Relaxed structures: ScTaRuFe

Films of ScTaRuFe with (110) faces were cut to different thicknesses. Each has the bulk's composition, and bare surfaces. The in-plane lattice was held at the bulk's, and all atoms relaxed.

The (110) surface of ScTaRuFe (P4mm), 4.4 Å film, spin-polarized, relaxed in PBEsol (VASP):
8
Lattice="6.249 0 0 0 4.3721 0 0 0 15.186" pbc="T T F"
Sc 0.033 2.186 6.335
Ta 3.097 2.186 6.497
Ru 1.665 0 6.643
Fe 4.579 0 6.856
Fe 4.579 2.186 8.33
Ru 1.665 2.186 8.543
Ta 3.097 0 8.689
Sc 0.033 0 8.851

The (110) surface of ScTaRuFe (P4mm), 6.6 Å film, spin-polarized, relaxed in PBEsol (VASP):
12
Lattice="6.249 0 0 0 4.3721 0 0 0 17.3719" pbc="T T F"
Sc -0.001 2.186 6.286
Ru 1.685 0 6.582
Fe 4.55 0 6.642
Ta 3.171 2.186 6.593
Ta 3.166 0 8.686
Sc 6.211 0 8.686
Ru 1.593 2.186 8.686
Fe 4.588 2.186 8.686
Fe 4.55 0 10.73
Ru 1.685 0 10.79
Ta 3.171 2.186 10.779
Sc -0.001 2.186 11.086

The (110) surface of ScTaRuFe (P4mm), 8.7 Å film, spin-polarized, relaxed in PBEsol (VASP):
16
Lattice="6.249 0 0 0 4.3721 0 0 0 19.5579" pbc="T T F"
Sc 6.248 2.186 6.295
Ru 1.697 0 6.591
Ta 3.185 2.186 6.593
Fe 4.541 0 6.689
Sc 6.208 0 8.638
Ta 3.176 0 8.691
Ru 1.606 2.186 8.673
Fe 4.584 2.186 8.668
Ru 1.606 0 10.885
Fe 4.584 0 10.89
Ta 3.176 2.186 10.867
Sc 6.208 2.186 10.919
Fe 4.541 2.186 12.869
Ta 3.185 0 12.965
Ru 1.697 2.186 12.967
Sc 6.248 0 13.263
